Relaxed structures: K2CoTiO4

Hydrostatic pressure was applied to K2CoTiO4. The atoms and the lattice relaxed at each pressure.

K2CoTiO4 (Pmm2), at 4 GPa, spin-polarized, relaxed in PBEsol (VASP):
{"group": "Pmm2", "cell": {"a": 2.929, "b": 4.476, "c": 6.968}, "sites": [["Co", "1d", 0.5, 0.5, 0.9066], ["K", "1a", 0, 0, 0.6073], ["K", "1d", 0.5, 0.5, 0.4035], ["O", "1b", 0, 0.5, 0.0931], ["O", "1b", 0, 0.5, 0.7321], ["O", "1c", 0.5, 0, 0.2709], ["O", "1c", 0.5, 0, 0.9019], ["Ti", "1a", 0, 0, 0.0847]]}

K2CoTiO4 (Pmm2), at 8 GPa, spin-polarized, relaxed in PBEsol (VASP):
{"group": "Pmm2", "cell": {"a": 2.913, "b": 4.418, "c": 6.882}, "sites": [["Co", "1d", 0.5, 0.5, 0.9074], ["K", "1a", 0, 0, 0.6031], ["K", "1d", 0.5, 0.5, 0.4073], ["O", "1b", 0, 0.5, 0.096], ["O", "1b", 0, 0.5, 0.7315], ["O", "1c", 0.5, 0, 0.2719], ["O", "1c", 0.5, 0, 0.8985], ["Ti", "1a", 0, 0, 0.0842]]}

K2CoTiO4 (Pmm2), at 12 GPa, spin-polarized, relaxed in PBEsol (VASP):
{"group": "Pmm2", "cell": {"a": 2.897, "b": 4.369, "c": 6.811}, "sites": [["Co", "1d", 0.5, 0.5, 0.9081], ["K", "1a", 0, 0, 0.5998], ["K", "1d", 0.5, 0.5, 0.4103], ["O", "1b", 0, 0.5, 0.0985], ["O", "1b", 0, 0.5, 0.7313], ["O", "1c", 0.5, 0, 0.2726], ["O", "1c", 0.5, 0, 0.8957], ["Ti", "1a", 0, 0, 0.0837]]}
